Relaxed structures from a DFT study of interstitial Pd in TiO2 (I41/amd)

They can include metastable forms and reference structures, such as a clean host or a free molecule. Learned potentials proposed many of the starting structures, and made any amorphous part.

A periodic cell (O96PdTi48), relaxed in r2SCAN:
145
Lattice="0 -7.5551 9.58 0 7.5551 9.58 -11.3326 -7.5551 0" pbc="T T T"
O -3.961 -2.832 0.818
Ti -11.303 -8.434 1.21
Ti -7.564 -4.729 1.196
O -5.686 -4.779 1.621
O -1.89 -0.602 1.665
O -11.327 -8.559 3.188
O -7.565 -4.723 3.192
O -3.784 -4.672 3.189
O -3.783 -1 3.191
Ti -9.434 -8.498 3.601
Ti -9.45 -4.715 3.595
Ti -5.681 -4.718 3.606
Ti -5.676 -0.947 3.604
Ti -1.887 -0.929 3.608
O -9.461 -6.608 3.997
O -5.653 -6.611 3.996
O -5.701 -2.833 4.008
O -1.887 -2.835 4.031
O -1.883 0.947 4.021
O -9.445 -8.495 5.587
O -9.442 -4.72 5.578
O -5.672 -4.724 5.588
O -1.891 -4.731 5.595
O -5.67 -0.943 5.589
O -1.896 -0.938 5.599
O -1.896 2.833 5.565
Ti -9.437 -10.384 5.993
Ti -9.442 -6.605 5.983
Ti -5.67 -6.617 5.983
Ti -9.45 -2.83 5.987
Ti -5.676 -2.833 5.995
Ti -1.892 -2.834 5.989
Ti -1.89 0.949 5.997
O -11.33 -10.389 6.388
O -7.556 -6.611 6.39
O -3.782 -6.621 6.391
O -11.325 -2.829 6.381
O -7.559 -2.833 6.399
O -3.785 -2.834 6.391
O -3.782 0.952 6.396
O 0.001 0.954 6.394
O -1.89 4.71 7.88
O -9.441 -10.388 7.979
O -9.441 -6.607 7.968
O -5.67 -6.622 7.969
O -1.89 -6.598 7.978
O -9.449 -2.834 7.969
O -5.671 -2.834 7.981
O -1.89 -2.836 7.973
O -5.671 0.948 7.969
O -1.89 0.936 7.986
Ti -7.547 -10.392 8.385
Ti -11.328 -6.613 8.37
Ti -7.556 -6.616 8.383
Ti -3.783 -6.608 8.371
Ti -7.567 -2.838 8.384
Ti -3.778 -2.834 8.369
Ti -0.002 -2.832 8.364
Ti -7.557 0.939 8.382
Ti -3.783 0.939 8.371
Ti -0.012 4.727 8.38
O -7.558 -8.504 8.79
O -3.736 -8.496 8.797
O -7.551 -4.726 8.789
O -3.767 -4.717 8.778
O -0.013 -4.716 8.773
O -3.762 -0.951 8.779
O -0.014 -0.951 8.778
O -7.553 -0.949 8.789
O -3.745 2.826 8.805
O -0.031 2.825 8.804
O -0.042 6.615 8.793
O -11.233 -14.139 10.346
O -7.516 -10.393 10.375
O -11.224 -6.644 10.355
O -7.554 -6.615 10.366
O -3.883 -6.585 10.35
O -11.127 -2.828 10.397
O -7.6 -2.838 10.375
O -3.765 -2.834 10.368
O -0.016 -2.837 10.366
O -7.552 0.941 10.365
O -3.886 0.913 10.356
Pd -1.87 4.697 10.615
Ti -11.328 -12.269 10.769
Ti -11.326 -8.523 10.769
Ti -7.56 -8.503 10.779
Ti -3.81 -8.435 10.792
Ti -11.288 -4.804 10.791
Ti -7.543 -4.729 10.777
Ti -3.78 -4.71 10.768
Ti -3.781 -0.962 10.773
Ti -7.55 -0.947 10.777
Ti -3.818 2.751 10.796
O -9.442 -12.248 11.183
O -9.439 -8.536 11.186
O -5.682 -8.441 11.202
O -9.422 -4.787 11.202
O -1.89 -4.775 11.164
O -5.668 -4.691 11.186
O -5.671 -0.983 11.185
O -9.427 -0.879 11.202
O -1.887 -0.895 11.162
O -1.889 2.501 11.233
O -7.562 -8.499 12.772
O -11.324 -4.673 12.768
O -7.545 -4.724 12.771
O -3.775 -4.729 12.755
O -0.003 -4.72 12.752
O -7.548 -0.948 12.772
O -3.776 -0.947 12.753
O -0.002 -0.946 12.754
Ti -9.447 -8.5 13.173
Ti -9.432 -4.716 13.184
Ti -5.663 -4.72 13.174
Ti -1.89 -4.727 13.16
Ti -5.663 -0.95 13.172
Ti -1.888 -0.938 13.159
Ti -1.887 2.822 13.19
O -1.889 -2.835 13.535
O -9.45 -10.386 13.578
O -9.453 -6.609 13.577
O -5.652 -6.612 13.579
O -9.407 -2.831 13.586
O -5.657 -2.835 13.579
O -1.886 0.938 13.596
O -1.888 -0.948 15.144
O -9.441 -8.496 15.158
O -9.442 -4.72 15.167
O -5.673 -4.723 15.159
O -5.675 -0.946 15.157
Ti -1.89 -2.837 15.531
Ti -9.443 -6.611 15.563
Ti -5.673 -6.607 15.565
Ti -5.663 -2.834 15.568
Ti -1.892 0.935 15.573
O -7.557 -6.611 15.97
O -7.553 -2.833 15.98
O -3.788 -2.828 15.963
O -0.001 0.94 15.968
O -9.443 -6.623 17.547
O -5.663 -2.838 17.553
Ti -11.331 -6.604 17.947
Ti -3.769 -2.833 17.961
O -7.562 -4.727 18.368

A periodic cell (O96PdTi48, charge +1, atomic moments summing to 0.9 μB), relaxed in r2SCAN:
145
Lattice="0 -7.5551 9.58 0 7.5551 9.58 -11.3326 -7.5551 0" pbc="T T T"
O -3.981 -2.833 0.832
Ti -11.247 -8.417 1.199
Ti -7.583 -4.729 1.195
O -5.699 -4.794 1.619
O -1.889 -0.743 1.564
O -7.566 -4.718 3.195
O -3.776 -4.699 3.171
O -3.777 -0.969 3.17
O -0.002 -0.966 3.169
Ti -9.428 -8.494 3.607
Ti -9.452 -4.717 3.601
Ti -5.684 -4.721 3.61
Ti -5.684 -0.942 3.609
Ti -1.889 -0.934 3.608
O -9.453 -6.608 4.002
O -5.654 -6.609 4.002
O -5.677 -2.832 3.999
O -1.886 -2.836 4.027
O -1.886 0.941 4
O -9.442 -8.495 5.583
O -9.445 -4.717 5.583
O -5.671 -4.723 5.586
O -1.891 -4.732 5.578
O -5.671 -0.943 5.586
O -1.892 -0.939 5.577
O -1.891 2.832 5.574
Ti -9.441 -10.384 5.987
Ti -9.44 -6.602 5.986
Ti -5.671 -6.616 5.988
Ti -9.436 -2.829 5.985
Ti -5.67 -2.833 5.989
Ti -1.889 -2.836 5.99
Ti -1.889 0.95 5.989
O -11.331 -10.387 6.386
O -7.555 -6.61 6.393
O -3.778 -6.612 6.393
O -11.327 -2.831 6.396
O -7.554 -2.833 6.397
O -3.78 -2.832 6.389
O -3.778 0.946 6.392
O 0 0.947 6.391
O -1.888 4.717 7.943
O -9.444 -10.389 7.973
O -9.445 -6.602 7.972
O -5.665 -6.622 7.973
O -1.889 -6.61 7.975
O -9.443 -2.832 7.975
O -5.666 -2.835 7.975
O -1.889 -2.835 7.971
O -1.888 0.942 7.975
O -5.665 0.953 7.973
Ti -7.558 -10.392 8.387
Ti -11.331 -6.621 8.365
Ti -7.555 -6.614 8.383
Ti -3.779 -6.6 8.367
Ti -11.318 -2.832 8.363
Ti -7.551 -2.836 8.387
Ti -3.776 -2.832 8.367
Ti -0.001 -2.833 8.364
Ti -7.555 0.942 8.383
Ti -3.779 0.934 8.366
O -7.563 -8.503 8.789
O -3.754 -8.504 8.807
O -7.545 -4.724 8.787
O -3.767 -4.718 8.779
O -0.008 -4.719 8.777
O -7.543 -0.947 8.788
O -3.766 -0.947 8.779
O -0.008 -0.948 8.778
O -3.756 2.836 8.807
O -0.02 2.836 8.807
O -0.024 6.607 8.805
O -11.254 -14.136 10.358
O -7.534 -10.391 10.376
O -11.256 -6.641 10.36
O -7.557 -6.613 10.365
O -3.856 -6.582 10.36
O -11.133 -2.833 10.412
O -7.579 -2.835 10.376
O -3.778 -2.832 10.363
O -0.003 -2.834 10.361
O -7.556 0.942 10.364
O -3.857 0.916 10.36
Ti -7.583 -8.499 10.774
Ti -3.865 -8.416 10.779
Ti -11.246 -4.808 10.779
Ti -7.528 -4.728 10.772
Ti -3.777 -4.702 10.776
Ti -0.001 -4.703 10.776
Ti -3.777 -0.963 10.778
Ti 0 -0.967 10.777
Ti -7.528 -0.943 10.773
Ti -3.865 2.751 10.781
Pd -1.891 4.722 10.77
O -1.889 2.632 11.143
O -9.449 -12.256 11.19
O -9.448 -8.519 11.19
O -5.699 -8.429 11.197
O -9.412 -4.792 11.195
O -5.662 -4.702 11.188
O -1.889 -4.742 11.174
O -5.663 -0.964 11.189
O -9.413 -0.872 11.195
O -1.889 -0.924 11.174
O -0.001 2.854 12.75
O -7.565 -8.503 12.774
O -7.546 -4.718 12.772
O -3.773 -4.721 12.761
O -0.005 -4.719 12.762
O -7.546 -0.948 12.773
O -3.773 -0.95 12.762
O -0.004 -0.948 12.762
Ti -9.452 -8.497 13.181
Ti -9.428 -4.718 13.187
Ti -5.66 -4.721 13.179
Ti -1.889 -4.724 13.168
Ti -5.66 -0.946 13.18
Ti -1.889 -0.949 13.169
Ti -1.888 2.816 13.189
O -9.452 -10.385 13.583
O -9.452 -6.606 13.581
O -5.656 -6.611 13.582
O -9.432 -2.829 13.577
O -5.657 -2.833 13.583
O -1.888 -2.836 13.568
O -1.889 0.941 13.58
O -9.444 -8.497 15.163
O -9.442 -4.72 15.163
O -5.669 -4.72 15.163
O -5.669 -0.946 15.163
O -1.89 -0.95 15.154
Ti -9.44 -6.612 15.566
Ti -5.671 -6.605 15.568
Ti -5.675 -2.833 15.565
Ti -1.889 -2.837 15.558
Ti -1.889 0.932 15.568
O -7.556 -6.609 15.973
O -7.557 -2.832 15.976
O -3.784 -2.832 15.978
O 0 0.945 15.97
O -9.445 -6.624 17.551
O -5.667 -2.837 17.556
Ti -11.33 -6.6 17.945
Ti -3.792 -2.834 17.945
O -7.565 -4.724 18.369

A periodic cell (O96PdTi48, charge +3, atomic moments summing to 0.9 μB), relaxed in r2SCAN:
145
Lattice="0 -7.5551 9.58 0 7.5551 9.58 -11.3326 -7.5551 0" pbc="T T T"
O -3.774 -2.837 0.801
Ti -7.556 -4.699 1.229
O -5.673 -4.74 1.623
O -1.876 -0.925 1.602
O -11.319 -8.477 3.19
O -3.789 -4.75 3.189
O -7.554 -4.737 3.203
O -3.725 -0.991 3.192
Ti -9.437 -8.46 3.609
Ti -9.438 -4.773 3.61
Ti -5.668 -4.77 3.609
Ti -5.52 -1.093 3.6
Ti -1.834 -0.944 3.614
O -9.44 -6.617 4.049
O -5.668 -6.613 4.049
O -5.62 -2.892 4.015
O -1.888 -2.834 4.016
O -1.895 0.944 4.015
O -9.417 -8.5 5.62
O -9.418 -4.733 5.618
O -5.687 -4.729 5.619
O -1.909 -4.725 5.594
O -5.59 -0.945 5.552
O -1.864 -0.944 5.593
O -1.863 2.831 5.593
Ti -9.451 -10.375 6.032
Ti -9.449 -2.856 6.029
Ti -5.653 -2.853 6.029
Ti -1.885 -2.835 5.996
Ti -5.598 0.94 6
Ti -1.856 0.943 5.994
Ti -9.433 -6.617 6.055
Ti -5.672 -6.614 6.054
O -11.321 -6.614 6.435
O -3.784 -6.611 6.435
O -7.552 -2.78 6.408
O -3.771 -2.835 6.414
O -0.001 -2.836 6.415
O -3.751 0.946 6.399
O 0 4.718 6.413
O -7.552 -6.614 6.474
O -5.733 0.945 7.896
O -9.438 -10.362 7.994
O -9.438 -6.612 8.034
O -5.667 -6.609 8.034
O -1.878 -6.608 8.007
O -9.437 -2.86 7.992
O -5.667 -2.858 7.992
O -1.886 -2.832 7.996
O -1.896 0.946 8.006
O -1.886 4.724 7.995
Ti -7.552 -10.406 8.381
Ti -7.554 -6.609 8.44
Ti -3.776 -6.604 8.417
Ti -0.024 -6.609 8.388
Ti -7.552 -2.814 8.378
Ti -3.763 -2.823 8.395
Ti -0.01 -2.836 8.397
Ti 0 0.946 8.418
Ti -3.751 0.95 8.386
Ti -0.009 4.728 8.394
Ti -7.553 0.946 8.48
O -11.291 -12.281 8.785
O -7.551 -8.498 8.849
O -3.763 -8.494 8.81
O -7.554 -4.721 8.848
O -3.764 -4.718 8.81
O -7.552 -0.95 8.795
O -11.29 -0.939 8.784
O -3.814 -0.935 8.783
O -0.009 -0.943 8.81
O -3.813 2.833 8.784
O -0.01 2.834 8.809
O -11.312 -14.166 10.358
O -7.556 -10.402 10.4
O -11.3 -6.609 10.403
O -3.809 -6.606 10.403
O -7.554 -2.817 10.398
O -3.774 -2.821 10.38
O -0.002 -2.841 10.381
O -7.555 0.945 10.355
O -3.797 0.948 10.357
O -0.001 4.731 10.38
O -7.554 -6.61 10.49
Ti -11.326 -12.282 10.774
Ti -7.554 -8.539 10.768
Ti -3.75 -8.499 10.768
Ti -7.558 -4.679 10.769
Ti -3.753 -4.712 10.768
Ti -7.553 -0.966 10.806
Ti -11.324 -0.94 10.774
Ti -3.783 -0.936 10.771
Ti -0.025 -0.948 10.768
Ti -3.785 2.833 10.771
Ti -0.028 2.841 10.768
O -9.436 -12.299 11.203
O -9.432 -8.546 11.232
O -5.678 -8.546 11.23
O -9.432 -4.676 11.231
O -5.678 -4.674 11.232
O -1.877 -4.737 11.183
O -9.435 -0.926 11.203
O -5.672 -0.924 11.202
O -1.9 -0.925 11.183
O -1.901 2.817 11.182
O -11.319 -12.305 12.77
O -3.726 -4.674 12.773
O -0.051 -0.995 12.773
O -7.553 -0.939 12.782
O -3.789 -0.918 12.769
O -0.052 2.88 12.772
O -7.554 -8.583 12.942
O -7.555 -4.642 12.943
Ti -9.588 -8.65 13.181
Ti -1.835 -4.72 13.193
Ti -9.59 -4.579 13.183
Ti -5.523 -4.577 13.182
Ti -5.669 -0.901 13.19
Ti -1.943 -0.945 13.194
Ti -1.942 2.832 13.194
Pd -7.554 -6.613 13.309
O -9.535 -6.615 13.433
O -5.574 -6.612 13.432
O -9.485 -10.45 13.595
O -9.487 -2.781 13.598
O -5.62 -2.778 13.597
O -1.887 -2.833 13.595
O -1.878 0.943 13.597
O -9.512 -8.504 15.134
O -9.514 -4.728 15.134
O -5.593 -4.725 15.134
O -5.687 -0.941 15.199
O -1.911 -0.944 15.174
Ti -9.507 -6.614 15.582
O -7.552 -6.615 15.6
Ti -5.653 -2.82 15.611
Ti -1.885 -2.835 15.576
Ti -1.916 0.942 15.577
O -7.552 -2.894 15.991
O -3.771 -2.834 15.995
O -0.022 0.939 15.98
O -9.373 -6.609 17.477
O -5.666 -2.805 17.574
Ti -3.763 -2.831 17.976
O -7.551 -4.714 18.377

A periodic cell (O48PdTi24, charge +3, atomic moments summing to 0.9 μB), relaxed in r2SCAN:
73
Lattice="0 0 9.58 -7.5551 7.5551 0 -9.4438 -1.8888 4.79" pbc="T T T"
Pd -5.627 4.725 1.008
Ti -3.573 2.707 1.191
Ti -7.689 6.748 1.194
O -5.623 2.848 1.442
O -9.466 6.673 1.598
O -7.491 2.825 3.132
O -3.76 2.804 3.134
O -7.499 6.638 3.134
O -11.308 6.577 3.194
Ti -5.64 -0.944 3.58
Ti -9.402 2.836 3.601
Ti -5.618 2.816 3.65
Ti -9.435 6.627 3.606
O -5.641 0.939 3.989
O -9.374 0.954 3.988
O -1.845 0.951 3.99
O -13.178 4.704 4.024
O -9.358 4.73 3.984
O -5.62 4.728 3.991
O -9.388 -0.907 5.572
O -5.626 -0.912 5.586
O -9.412 2.849 5.566
O -5.625 2.842 5.56
O -9.4 6.622 5.567
O -13.09 2.835 5.677
Ti -9.372 4.744 5.946
Ti -1.848 0.95 5.983
Ti -9.343 0.989 5.977
Ti -5.602 0.957 6
Ti -5.626 4.725 5.984
Ti -13.026 4.837 5.984
O -15.077 4.72 6.245
O -11.236 0.901 6.387
O -7.498 0.967 6.395
O -3.736 0.956 6.388
O -7.517 4.741 6.385
O -11.245 4.773 6.382
O -13.212 4.742 7.923
O -1.851 0.938 7.97
O -9.396 0.978 7.977
O -5.624 0.983 7.969
O -9.421 4.711 7.97
O -5.629 4.709 7.95
Ti -7.571 4.734 8.321
Ti -11.273 0.94 8.389
Ti -3.738 0.947 8.361
Ti -7.51 0.959 8.367
Ti -11.3 4.728 8.393
Ti -15.087 4.758 8.443
O -7.506 -0.93 8.778
O -11.335 2.835 8.772
O -7.531 2.859 8.813
O -3.698 2.851 8.805
O -11.321 6.61 8.784
O -7.548 6.599 8.807
O -11.32 0.945 10.356
O -7.519 0.923 10.373
O -3.762 0.917 10.364
O -15.093 4.725 10.355
O -11.297 4.716 10.357
O -7.615 4.73 10.465
Ti -11.33 2.817 10.736
Ti -7.537 -0.95 10.79
Ti -7.673 2.725 10.772
Ti -11.358 6.574 10.765
O -9.409 -0.92 11.176
O -5.647 -0.941 11.187
O -9.455 2.797 11.169
O -13.185 2.855 11.177
O -7.527 -0.991 12.757
O -11.282 2.846 12.758
Ti -9.41 -0.932 13.148
Ti -13.132 2.836 13.114

A periodic cell (O48PdTi24, charge +3, atomic moments summing to 0.9 μB), relaxed in r2SCAN:
73
Lattice="0 0 9.58 -7.5551 7.5551 0 -9.4438 -1.8888 4.79" pbc="T T T"
Ti -3.702 2.881 1.182
Ti -7.378 6.732 1.185
O -9.411 6.687 1.431
O -5.589 2.812 1.597
O -7.541 2.772 3.131
O -7.533 6.628 3.124
O -11.284 6.664 3.132
O -3.746 2.854 3.179
Ti -5.646 -0.94 3.594
Ti -9.405 2.716 3.558
Ti -5.624 2.824 3.597
Ti -9.42 6.717 3.565
O -1.824 0.97 3.95
O -9.416 4.716 3.9
O -9.445 0.91 3.951
O -5.638 0.94 3.991
O -13.126 4.727 3.991
O -5.699 4.708 3.992
O -9.399 2.818 5.498
O -9.431 6.612 5.503
O -5.579 -0.952 5.574
O -9.371 -0.907 5.567
O -5.689 2.829 5.575
O -13.156 2.854 5.563
Ti -9.414 4.715 5.771
Ti -5.637 0.938 5.973
Ti -1.879 0.921 5.996
Ti -9.39 0.956 5.997
Ti -13.135 4.741 5.972
Ti -5.689 4.693 5.974
O -11.286 0.947 6.38
O -7.519 0.92 6.378
O -3.75 0.956 6.378
O -15.011 4.758 6.364
O -11.195 4.722 6.461
O -7.632 4.717 6.465
O -5.638 0.938 7.955
O -1.87 0.875 7.956
O -9.406 1.011 7.956
O -13.198 4.696 7.967
O -5.631 4.742 7.964
Ti -11.302 0.983 8.345
Ti -7.517 0.913 8.354
Ti -3.761 0.97 8.352
Ti -15.092 4.704 8.38
Ti -11.353 4.744 8.38
O -9.415 4.715 8.395
Ti -7.483 4.693 8.382
O -7.542 -0.965 8.768
O -11.36 2.842 8.816
O -7.439 2.823 8.813
O -3.733 2.848 8.768
O -11.38 6.612 8.811
O -7.474 6.595 8.819
O -11.348 0.895 10.357
O -7.502 0.881 10.356
O -3.777 0.998 10.354
O -15.115 4.689 10.353
O -11.395 4.724 10.509
O -7.434 4.712 10.514
Pd -9.411 4.715 10.648
Ti -7.57 -1.004 10.764
Ti -11.442 2.7 10.76
Ti -7.382 2.68 10.759
Ti -11.44 6.759 10.757
O -9.418 2.747 11.005
O -9.429 -0.958 11.174
O -5.682 -0.929 11.178
O -13.258 2.793 11.153
O -11.296 2.8 12.7
O -7.526 -0.98 12.758
Ti -9.416 -0.987 13.137
Ti -13.187 2.845 13.166

A periodic cell (O48PdTi24, charge +4), relaxed in HSE06:
73
Lattice="0 0 9.58 -7.5551 7.5551 0 -9.4438 -1.8888 4.79" pbc="T T T"
Ti -3.806 2.876 1.196
Ti -7.395 6.75 1.301
O -5.695 2.972 1.6
O -9.464 6.776 1.583
O -3.796 2.775 3.134
O -7.554 2.829 3.172
O -7.559 6.645 3.169
O -11.371 6.672 3.177
Ti -5.782 -0.916 3.641
Ti -9.412 2.836 3.573
Ti -5.665 2.832 3.579
Ti -9.491 6.638 3.64
O -5.725 0.948 3.999
O -1.886 0.945 4.007
O -9.446 0.956 4.009
O -13.168 4.734 4.007
O -9.434 4.737 4.004
O -5.61 4.732 4.002
O -13.173 2.836 5.544
O -9.336 -0.926 5.562
O -5.737 -0.942 5.561
O -9.46 2.845 5.556
O -5.615 2.843 5.563
O -9.462 6.608 5.559
Ti -13.203 4.73 5.908
Ti -9.405 4.707 5.924
Ti -5.56 4.708 5.921
Ti -9.442 0.994 6.019
Ti -5.68 0.959 5.983
Ti -1.932 0.956 5.99
O -11.336 0.909 6.385
O -7.547 1.018 6.427
O -3.79 0.96 6.391
O -15.081 4.626 6.382
O -11.341 4.703 6.394
O -7.526 4.672 6.386
O -5.648 0.818 7.962
O -9.451 0.99 7.968
O -1.912 0.996 7.961
O -9.434 4.571 7.978
O -13.261 4.829 7.975
O -5.6 4.778 7.952
Ti -11.344 0.908 8.332
Ti -11.504 4.597 8.262
Ti -7.364 4.587 8.25
Ti -7.537 0.913 8.367
Ti -3.791 1.028 8.355
Ti -15.14 4.726 8.444
O -7.613 -0.936 8.809
O -11.448 2.827 8.79
O -7.411 2.824 8.81
O -3.79 2.845 8.76
O -11.071 6.55 8.809
O -7.828 6.554 8.803
Pd -9.448 5.67 9.572
O -11.341 0.945 10.344
O -3.931 0.965 10.332
O -15.174 4.722 10.347
O -11.071 4.793 10.339
O -7.825 4.795 10.333
O -7.554 0.945 10.381
Ti -7.663 -0.954 10.771
Ti -11.285 2.751 10.764
Ti -7.553 2.761 10.787
Ti -11.535 6.757 10.893
O -5.743 -0.988 11.19
O -9.483 -0.904 11.202
O -9.431 2.795 11.182
O -13.168 2.941 11.162
O -11.304 2.806 12.731
O -7.618 -1.038 12.771
Ti -9.502 -0.849 13.167
Ti -13.123 2.854 13.162

A periodic cell (O48PdTi24, charge +3, net moment 1 μB), relaxed in HSE06:
73
Lattice="0 0 9.58 -7.5551 7.5551 0 -9.4438 -1.8888 4.79" pbc="T T T"
Ti -3.754 2.817 1.196
Ti -7.526 6.651 1.238
O -9.413 6.636 1.623
O -5.641 2.867 1.68
O -3.681 2.868 3.205
O -11.258 6.581 3.183
O -7.511 6.61 3.188
O -7.521 2.889 3.355
Ti -9.558 2.987 3.609
Ti -5.482 2.967 3.61
Ti -13.041 6.448 3.61
Ti -9.369 6.661 3.607
Pd -7.525 0.938 3.738
O -9.485 0.943 3.869
O -5.563 0.936 3.869
O -1.82 0.965 4.026
O -13.161 4.661 4.024
O -9.436 4.771 4.026
O -5.589 4.762 4.023
O -5.557 -0.953 5.544
O -9.476 -0.939 5.539
O -9.498 2.834 5.545
O -5.578 2.818 5.543
O -13.208 2.812 5.588
O -9.406 6.623 5.589
O -7.526 0.938 5.96
Ti -5.596 0.916 5.996
Ti -9.463 0.967 5.99
Ti -1.857 0.954 5.99
Ti -13.18 4.69 6.019
Ti -9.427 4.747 6.021
Ti -5.637 4.676 6.027
O -11.304 0.923 6.417
O -3.747 0.959 6.418
O -11.304 4.723 6.426
O -7.534 4.666 6.429
O -15.071 4.785 6.43
O -9.3 0.942 7.897
O -5.75 0.932 7.9
O -1.924 0.898 7.994
O -13.187 4.697 7.981
O -9.418 4.723 7.981
O -5.65 4.701 7.977
Ti -3.796 0.915 8.397
Ti -11.252 0.965 8.399
Ti -15.057 4.735 8.375
Ti -11.304 4.717 8.395
Ti -7.551 4.7 8.373
Ti -7.527 0.941 8.605
O -11.247 2.825 8.808
O -3.774 2.804 8.816
O -11.343 6.609 8.808
O -7.57 6.561 8.812
O -7.507 -0.96 8.884
O -7.533 2.839 8.885
O -11.254 0.948 10.367
O -7.53 0.94 10.449
O -3.809 0.931 10.367
O -15.108 4.688 10.413
O -11.311 4.717 10.366
O -7.497 4.748 10.412
Ti -7.516 -1.071 10.805
Ti -11.315 2.837 10.775
Ti -7.533 2.951 10.806
Ti -11.288 6.6 10.773
O -13.194 2.806 11.202
O -9.395 2.897 11.247
O -9.408 -0.984 11.257
O -5.656 -1.009 11.25
O -11.344 2.847 12.762
O -7.529 -1.013 12.934
Ti -9.563 -1.089 13.184
Ti -13.235 2.776 13.183

A periodic cell (O48PdTi24, charge +2), relaxed in HSE06:
73
Lattice="0 0 9.58 -7.5551 7.5551 0 -9.4438 -1.8888 4.79" pbc="T T T"
Ti -3.743 2.872 1.195
Ti -7.447 6.723 1.196
O -9.445 6.699 1.475
O -5.634 2.799 1.62
O -7.572 2.804 3.143
O -11.317 6.632 3.143
O -7.572 6.621 3.141
O -3.772 2.855 3.176
Ti -5.679 -0.939 3.603
Ti -9.445 2.807 3.614
Ti -5.657 2.828 3.602
Ti -9.45 6.627 3.618
O -9.459 0.945 3.993
O -5.662 0.944 4.007
O -1.871 0.946 3.996
O -13.188 4.727 4.011
O -9.436 4.723 4.021
O -5.691 4.719 4.01
O -9.451 2.834 5.547
O -9.458 6.611 5.548
O -9.39 -0.907 5.562
O -5.667 -0.938 5.565
O -13.235 2.844 5.567
O -5.683 2.831 5.564
Ti -5.667 0.944 5.984
Ti -1.905 0.927 5.992
Ti -9.426 0.963 5.997
Ti -13.202 4.741 5.972
Ti -9.445 4.721 5.987
Ti -5.688 4.703 5.969
O -11.326 0.939 6.402
O -3.784 0.944 6.404
O -7.554 0.965 6.404
O -11.336 4.734 6.419
O -7.556 4.727 6.42
O -15.076 4.776 6.408
O -9.444 4.713 7.943
O -5.667 0.939 7.959
O -1.893 0.91 7.957
O -9.441 0.967 7.958
O -13.223 4.707 7.976
O -5.666 4.733 7.976
Ti -11.331 0.94 8.365
Ti -7.55 0.935 8.364
Ti -3.78 0.96 8.361
Ti -15.109 4.72 8.392
Ti -11.359 4.725 8.355
Ti -7.532 4.721 8.354
O -7.574 -0.951 8.792
O -11.34 2.848 8.825
O -7.527 2.85 8.823
O -3.749 2.842 8.791
O -11.355 6.596 8.824
O -7.549 6.597 8.826
O -7.522 0.912 10.349
O -3.822 0.982 10.348
O -11.394 0.912 10.352
O -15.112 4.715 10.357
O -11.421 4.723 10.486
O -7.473 4.725 10.49
Ti -7.59 -0.981 10.772
Ti -11.446 2.725 10.772
Ti -7.438 2.713 10.774
Pd -9.446 4.725 10.771
Ti -11.452 6.736 10.771
O -9.446 2.752 11.054
O -9.455 -0.927 11.19
O -5.703 -0.9 11.2
O -13.26 2.789 11.195
O -11.318 2.824 12.718
O -7.563 -0.976 12.755
Ti -9.447 -0.943 13.153
Ti -13.227 2.837 13.182

A periodic cell (O48PdTi24, charge +1, net moment 1 μB), relaxed in HSE06:
73
Lattice="0 0 9.58 -7.5551 7.5551 0 -9.4438 -1.8888 4.79" pbc="T T T"
Ti -3.758 2.853 1.182
Ti -7.472 6.696 1.186
O -5.644 2.777 1.615
O -9.446 6.806 1.562
O -7.556 2.839 3.141
O -11.326 6.585 3.141
O -7.553 6.57 3.14
O -3.766 2.847 3.162
Ti -5.677 -0.95 3.59
Ti -9.443 2.816 3.582
Ti -5.654 2.823 3.586
Ti -9.441 6.619 3.58
O -9.457 0.942 3.987
O -5.66 0.937 3.994
O -1.865 0.931 3.99
O -13.212 4.715 4
O -9.434 4.715 4.014
O -5.665 4.71 4.001
O -9.372 -0.915 5.543
O -9.455 2.827 5.546
O -9.454 6.613 5.546
O -5.666 -0.94 5.552
O -13.247 2.836 5.561
O -5.687 2.826 5.553
Ti -5.668 0.939 5.972
Ti -1.903 0.924 5.978
Ti -9.43 0.962 5.977
Ti -13.205 4.732 5.966
Ti -9.448 4.719 5.971
Ti -5.691 4.702 5.967
O -11.331 0.922 6.386
O -3.788 0.934 6.394
O -7.554 0.963 6.395
O -11.341 4.731 6.398
O -7.556 4.726 6.398
O -15.083 4.797 6.403
O -9.439 0.937 7.945
O -5.663 0.932 7.949
O -1.889 0.928 7.945
O -9.442 4.705 7.925
O -13.214 4.693 7.954
O -5.671 4.726 7.957
Ti -11.327 0.926 8.358
Ti -7.549 0.931 8.358
Ti -3.776 0.947 8.357
Ti -15.099 4.71 8.378
Ti -11.345 4.713 8.364
Ti -7.541 4.721 8.365
O -7.573 -0.963 8.784
O -11.297 2.825 8.803
O -7.568 2.83 8.801
O -3.748 2.837 8.783
O -11.312 6.599 8.802
O -7.587 6.601 8.805
O -11.418 0.913 10.333
O -7.501 0.916 10.332
O -3.843 0.968 10.331
O -15.099 4.716 10.351
O -11.532 4.716 10.383
O -7.362 4.723 10.387
Ti -7.579 -0.972 10.761
Ti -11.425 2.743 10.763
Ti -7.471 2.738 10.76
Pd -9.448 4.721 10.756
Ti -11.426 6.698 10.762
O -9.45 2.635 11.138
O -9.452 -0.918 11.175
O -5.697 -0.887 11.196
O -13.257 2.761 11.192
O -7.564 -0.982 12.744
O -11.33 2.857 12.718
Ti -9.446 -0.938 13.149
Ti -13.233 2.829 13.164
